Orthorhombic ZnSiPSb from first principles

This crystal was modelled from ZnSnPSb (Pmm2; itself made from ZnSnP2 by substitution) by replacing Sn by Si.

Structure relaxed by PBE in the program GPAW. Relaxed separately: the machine-learned potential PET-OMat-S and PBEsol (VASP).

Computing times, on virtual CPUs of a shared server
Method | k-points | One run
PBE (GPAW) | 9×9×6 | 2.6 min on 2 CPUs
PBEsol (VASP) | 9×9×6 | not given
r2SCAN+D3(BJ) (VASP) | 9×9×6 | not given
PET-OMat-S | n/a | under 1 s on 1 CPU
One run is the wall time to compute the 4-atom cell from scratch, at fixed geometry with those k-points, plus any analysis of its bands, orbitals and charges, which differs between methods.

The density of states is a broadened average over interpolated bands, and can be 20% or more from the value at the Fermi level itself. The formation energy's elemental references include orthorhombic P. The Fermi velocity is from interpolated bands, which at times puts it 10 to 20% too low.

Property | PBE | PET-OMat-S | PBEsol
Formation energy (eV/atom) | −0.051 | −0.047 | −0.023
Volume per atom (Å³) | 23.49 | 23.54 | 22.64
Bulk modulus (GPa) | n/a | 62 | n/a
Density of states at E_F (states/eV per atom) | 0.16 | n/a | 0.16
Highest phonon at Γ (cm⁻¹) | n/a | 389 | n/a
Mean Fermi velocity (10⁵ m/s) | 3.1 | n/a | 3.2

It has no band gap in PBE.

At 0 K, local-orbital PBE in the program CP2K finds it unstable, with imaginary vibration at the zone centre (down to 84i cm⁻¹).

{"space_group": "Pmm2 (No. 25)", "abc_angstrom": [3.942, 4.059, 5.873], "angles": [90, 90, 90], "sites": [["P", "1b", 0, 0.5, 0.25], ["Zn", "1a", 0, 0, 0.0384], ["Si", "1d", 0.5, 0.5, 0.4697], ["Sb", "1c", 0.5, 0, 0.7419]]}